Al6N5As (R3)

The starting structure is that of AlN (P6_3mc), with 1/6 of the N replaced by As in one ordered arrangement.

VASP relaxed the cell in HSE06, with PBE PAW potentials (N, Al, As), a 520 eV cutoff, Gaussian smearing of 0.02 eV, 25% exact exchange screened at 0.2 1/Å, and energies, forces and stresses corrected to twice the k-points along each axis by r2SCAN's change. A copy was also relaxed with r2SCAN (VASP) and the machine-learned potential SevenNet-l3i5.

Computing times, on virtual CPUs of a shared Intel Xeon server
Method | k-points | One run
HSE06 (VASP) | 3×3×3 | not given
r2SCAN (VASP) | 6×6×6 | not given
rSCAN (VASP) | 6×6×6 | not given
TASK (GPAW) | 6×6×6 | 5.5 min on 2 CPUs
DD-RSH-CAM (VASP) | 3×3×3 | not given
SevenNet-l3i5 | n/a | 1.2 s on 1 CPU
One run is the wall time to compute the 12-atom cell from scratch, at fixed geometry with those k-points, plus any analysis of its bands, orbitals and charges, which differs between methods. One run of DD-RSH-CAM (VASP) leaves out the run for its permittivity. Semilocal runs correct the energies, forces and stresses of HSE06 (VASP) for a coarse k-mesh, and a single run's time leaves them out.

The HSE06 k-mesh is coarse, which can put its gap about 0.05 eV off.

data_Al6N5As
_symmetry_space_group_name_H-M 'R3'
_symmetry_Int_Tables_number 146
_cell_length_a 5.629
_cell_length_b 5.629
_cell_length_c 15.662
_cell_angle_alpha 90
_cell_angle_beta 90
_cell_angle_gamma 120
loop_
_atom_site_label
_atom_site_fract_x
_atom_site_fract_y
_atom_site_fract_z
N1 0.3238 0.3148 0.207
N2 0 0 0.0366
N3 0 0 0.3797
Al1 0 0 0.8465
Al2 0.3258 0.2707 0.3287
Al3 0 0 0.1614
Al4 0 0 0.508
As1 0 0 0.7008

Property | Method and value
Band gap (eV) | HSE06 gives 3.24, r2SCAN gives 2.75
Formation energy (eV/atom) | HSE06 gives −1.162, r2SCAN gives −1.268, SevenNet-l3i5 gives −1.038
Volume per atom (Å³) | HSE06 gives 11.94, r2SCAN gives 11.97, SevenNet-l3i5 gives 12.23
Bulk modulus (GPa) | SevenNet-l3i5 gives 159
Harmonic-mean electron mass (m_e) | HSE06 gives 0.259, r2SCAN gives 0.264
Harmonic-mean hole mass (m_e) | HSE06 gives 0.86, r2SCAN gives 0.85

In HSE06 the gap is direct; the valence edge is mainly As p and N p; the conduction edge is mainly N s and Al s.

At 0 K, SevenNet-l3i5 finds no imaginary vibration at the zone centre.